Crystal record: Ca2IrRhN2 (Pmmm)

This crystal was built from Sr2IrRhN2 (Pmmm) by replacing Sr by Ca.

The geometry is from r2SCAN (our DFT code, 500 eV cutoff) under symmetry constraints. Values from the hybrid HSE06 (our DFT code), PBEsol (our DFT code) and the machine-learned potential PET-OMat-S follow a separate relaxation.

Computing times, on virtual CPUs of a shared AMD EPYC server
Method | k-points | One run
r2SCAN (our DFT code) | 11×11×5 | 59 s on 1 CPU
PBEsol (our DFT code) | 11×11×5 | 35 s on 1 CPU
r2SCAN+SOC (our DFT code) | 11×11×5 | 2 min on 1 CPU
rMS-RPBEl (VASP) | 11×11×5 | not given
HSE06 (our DFT code) | 9×9×4 | 44 s on 4 CPUs
PET-OMat-S | n/a | under 1 s on 1 CPU
One run is the wall time to compute the 6-atom cell from scratch, at fixed geometry with those k-points, plus any analysis of its bands, orbitals and charges, which differs between methods.

HSE06 tends to make a metal's bands too wide and its moments too large, so a GGA is often nearer to measurement. The density of states is a broadened average over interpolated bands, and can be 20% or more from the value at the Fermi level itself.

Property | r2SCAN | HSE06 | PBEsol | PET-OMat-S
Formation energy (eV/atom) | −0.738 | −0.615 | −0.674 | −0.667
Volume per atom (Å³) | 16.32 | 16.48 | 15.73 | 16.60
Bulk modulus (GPa) | n/a | n/a | 110 | 100
Density of states at E_F (states/eV per atom) | 0.38 | 0.27 | 0.43 | n/a
Shear modulus (GPa) | n/a | n/a | 57 | 51
Debye temperature from elasticity (K) | n/a | n/a | 374 | 359
Highest phonon at Γ (cm⁻¹) | 903 | 912 | 899 | 899

It has no band gap in r2SCAN, and the states at the Fermi level are mainly Rh d, N p and Ir d. It has none in HSE06 either. rMS-RPBEl in the program VASP disagrees on the formation energy, giving −0.430 eV/atom.

At 0 K, r2SCAN finds no imaginary vibration at the zone centre, though PET-OMat-S finds a vibration that is very soft or unstable.

data_Ca2IrRhN2
_symmetry_space_group_name_H-M 'Pmmm'
_symmetry_Int_Tables_number 47
_cell_length_a 3.711
_cell_length_b 3.742
_cell_length_c 7.052
_cell_angle_alpha 90
_cell_angle_beta 90
_cell_angle_gamma 90
loop_
_atom_site_label
_atom_site_fract_x
_atom_site_fract_y
_atom_site_fract_z
N1 0.5 0 0
N2 0 0.5 0.5
Ca1 0 0 0.2483
Rh1 0.5 0.5 0
Ir1 0.5 0.5 0.5